Relaxed structures: W3Mo2

Biaxial strain was applied to W3Mo2 in the (001) plane. Positive strain is tensile. Indices refer to the conventional cell of the ordered crystal (Fmmm). On the cubic axes of the simpler crystal in which Mo and W aren't told apart, (001) is of the type {110}. The atoms and the rest of the lattice relaxed, so that the only stress is the imposed one.

W3Mo2 (Fmmm), -3% biaxial strain in the (001) plane, relaxed in PBEsol (VASP):
{"group": "Fmmm", "cell": {"a": 3.051, "b": 4.318, "c": 22.842}, "sites": [["Mo", "8i", 0, 0, 0.2997], ["W", "4b", 0, 0, 0.5], ["W", "8i", 0, 0, 0.1005]]}

W3Mo2 (Fmmm), -3% biaxial strain in the (001) plane, other dimensions held, relaxed in PBEsol (VASP):
{"group": "Fmmm", "cell": {"a": 3.051, "b": 4.318, "c": 22.253}, "sites": [["Mo", "8i", 0, 0, 0.2995], ["W", "4b", 0, 0, 0.5], ["W", "8i", 0, 0, 0.1007]]}
